Relaxed structures: Ag2HgS2

Films of Ag2HgS2 with (010) faces were cut to different thicknesses. Each has the bulk's composition, and bare surfaces. The in-plane lattice was held at the bulk's, and all atoms relaxed.

Ag2HgS2 (P21/c), relaxed in HSE06:
{"group": "P2_1/c", "cell": {"a": 4.123, "b": 7.985, "c": 6.775, "beta": 109.25}, "sites": [["Ag", "4e", 0.3714, 0.6497, 0.0966], ["Hg", "2a", 0, 0, 0], ["S", "4e", 0.192, 0.1258, 0.7395]]}

The (010) surface of Ag2HgS2 (P21/c), 3.9 Å film, relaxed in HSE06:
5
Lattice="4.1203 0.0264 0 -1.9241 6.3886 0 0 0 15.3722" pbc="T T F"
S 2.554 4.683 6.559
Ag 3.112 0.388 6.782
Hg 1.098 3.208 7.686
Ag -0.916 6.028 8.59
S -0.358 1.733 8.813

The (010) surface of Ag2HgS2 (P21/c), 3.9 Å film, relaxed in PBEsol:
5
Lattice="4.0923 -0.0004 0 -1.9506 6.1264 0 0 0 15.3722" pbc="T T F"
S 2.54 4.472 6.478
Ag 3.069 0.354 6.853
Hg 1.071 3.063 7.686
Ag -0.928 5.772 8.519
S -0.399 1.654 8.894

The (010) surface of Ag2HgS2 (P21/c), 3.9 Å film, relaxed in r2SCAN:
5
Lattice="4.128 0.0255 0 -1.9289 6.3338 0 0 0 15.3722" pbc="T T F"
S 2.501 4.649 6.48
Ag 3.098 0.43 6.858
Hg 1.1 3.18 7.686
Ag -0.899 5.929 8.514
S -0.302 1.71 8.892

The (010) surface of Ag2HgS2 (P21/c), 7.9 Å film, relaxed in HSE06:
10
Lattice="4.1203 0.0264 0 -1.9241 6.3886 0 0 0 19.3004" pbc="T T F"
S -1.418 4.934 6.513
Ag 2.78 0.227 7.061
Hg 1.138 3.439 7.471
S -0.155 1.815 8.655
Ag -0.975 5.596 9.004
Ag 2.047 2.415 10.296
S 0.943 5.023 10.645
Hg 0.04 0.231 11.829
Ag -0.242 3.408 12.24
S 1.604 1.753 12.787

The (010) surface of Ag2HgS2 (P21/c), 7.9 Å film, relaxed in PBEsol:
10
Lattice="4.0923 -0.0004 0 -1.9506 6.1264 0 0 0 19.3004" pbc="T T F"
S -1.339 4.818 6.49
Ag 2.692 0.087 7.148
Hg 1.214 3.272 7.514
S -0.235 1.723 8.663
Ag -1.071 5.415 9.054
Ag 1.95 2.351 10.246
S 0.836 4.786 10.638
Hg 0.144 0.209 11.787
Ag -0.329 3.151 12.152
S 1.683 1.755 12.81

The (010) surface of Ag2HgS2 (P21/c), 7.9 Å film, relaxed in r2SCAN:
10
Lattice="4.128 0.0255 0 -1.9289 6.3338 0 0 0 19.3004" pbc="T T F"
S -1.394 4.954 6.506
Ag 2.701 0.181 7.138
Hg 1.199 3.41 7.472
S -0.145 1.794 8.641
Ag -0.992 5.534 9.044
Ag 2.036 2.38 10.256
S 0.955 4.973 10.66
Hg 0.1 0.231 11.828
Ag -0.327 3.335 12.163
S 1.634 1.8 12.795

The (010) surface of Ag2HgS2 (P21/c), 11.8 Å film, relaxed in HSE06:
15
Lattice="4.1203 0.0264 0 -1.9241 6.3886 0 0 0 23.2286" pbc="T T F"
S 2.638 4.63 6.464
Ag 0.888 6.364 6.964
Hg 1.135 3.089 7.476
S -0.229 1.514 8.636
Ag -0.961 5.34 8.884
Ag 2.381 2.608 10.35
S 0.823 4.733 10.629
Hg 0 0 11.614
S 1.373 1.682 12.6
Ag -0.185 3.807 12.879
Ag 3.157 1.075 14.345
S 2.426 4.901 14.592
Hg 1.062 3.326 15.752
Ag 1.308 0.051 16.264
S -0.442 1.785 16.765

The (010) surface of Ag2HgS2 (P21/c), 11.8 Å film, relaxed in PBEsol:
15
Lattice="4.0923 -0.0004 0 -1.9506 6.1264 0 0 0 23.2286" pbc="T T F"
S -1.36 4.495 6.481
Ag 0.731 5.881 7.099
Hg 1.326 2.874 7.586
S -0.252 1.385 8.635
Ag -1.082 5.115 9.003
Ag 2.478 2.503 10.38
S 0.705 4.442 10.65
Hg 0 0 11.614
S 1.436 1.684 12.579
Ag -0.337 3.623 12.849
Ag 3.224 1.011 14.225
S 2.394 4.741 14.594
Hg 0.815 3.252 15.643
Ag 1.411 0.245 16.129
S 3.502 1.631 16.747

The (010) surface of Ag2HgS2 (P21/c), 11.8 Å film, relaxed in r2SCAN:
15
Lattice="4.128 0.0255 0 -1.9289 6.3338 0 0 0 23.2286" pbc="T T F"
S 2.673 4.645 6.479
Ag 0.76 6.226 7.062
Hg 1.224 3.031 7.505
S -0.209 1.465 8.629
Ag -1.008 5.247 8.953
Ag 2.465 2.605 10.346
S 0.805 4.658 10.656
Hg 0 0 11.614
S 1.395 1.702 12.572
Ag -0.266 3.754 12.882
Ag 3.207 1.112 14.276
S 2.408 4.894 14.6
Hg 0.975 3.329 15.723
Ag 1.439 0.133 16.167
S -0.474 1.715 16.75

The (010) surface of Ag2HgS2 (P21/c), 15.7 Å film, relaxed in HSE06:
20
Lattice="4.1203 0.0264 0 -1.9241 6.3886 0 0 0 27.1568" pbc="T T F"
S 2.66 4.786 6.433
Ag 2.823 0.12 6.944
Hg 1.161 3.241 7.446
S -0.202 1.665 8.605
Ag -0.95 5.479 8.859
Ag 2.403 2.741 10.33
S 0.844 4.881 10.588
Hg -0.03 0.187 11.582
S 1.387 1.824 12.573
Ag -0.214 3.943 12.786
Ag 2.808 0.761 14.371
S 2.485 5.032 14.584
Hg 1.068 3.395 15.575
S -0.254 1.674 16.569
Ag -0.619 5.922 16.826
Ag 2.072 2.298 18.297
S 0.896 4.872 18.551
Hg 0.063 0.034 19.711
Ag -0.199 3.302 20.213
S 1.562 1.578 20.723

The (010) surface of Ag2HgS2 (P21/c), 15.7 Å film, relaxed in PBEsol:
20
Lattice="4.0923 -0.0004 0 -1.9506 6.1264 0 0 0 27.1568" pbc="T T F"
S -1.365 4.667 6.481
Ag 0.72 6.038 7.119
Hg 1.338 3.038 7.588
S -0.241 1.553 8.638
Ag -1.106 5.281 9.021
Ag 2.496 2.661 10.401
S 0.719 4.608 10.624
Hg 4.01 0.211 11.636
S 1.413 1.84 12.582
Ag -0.296 3.797 12.823
Ag 2.725 0.734 14.334
S 2.484 4.903 14.575
Hg 0.988 3.274 15.521
S -0.352 1.545 16.533
Ag -0.525 5.724 16.756
Ag 1.915 2.217 18.136
S 0.829 4.616 18.518
Hg -1.684 6.102 19.569
Ag -0.351 2.975 20.038
S 1.656 1.603 20.676

The (010) surface of Ag2HgS2 (P21/c), 15.7 Å film, relaxed in r2SCAN:
20
Lattice="4.128 0.0255 0 -1.9289 6.3338 0 0 0 27.1568" pbc="T T F"
S -1.435 4.786 6.463
Ag 2.699 0.046 7.063
Hg 1.249 3.195 7.49
S -0.178 1.628 8.615
Ag -1.008 5.402 8.948
Ag 2.489 2.743 10.349
S 0.838 4.824 10.62
Hg -0.039 0.208 11.61
S 1.409 1.853 12.574
Ag -0.257 3.906 12.796
Ag 2.772 0.752 14.36
S 2.509 5.033 14.583
Hg 1.06 3.387 15.547
S -0.261 1.644 16.537
Ag -0.539 5.897 16.808
Ag 2.021 2.248 18.208
S 0.921 4.808 18.541
Hg 0.15 0.015 19.667
Ag -0.329 3.201 20.094
S 1.593 1.632 20.694
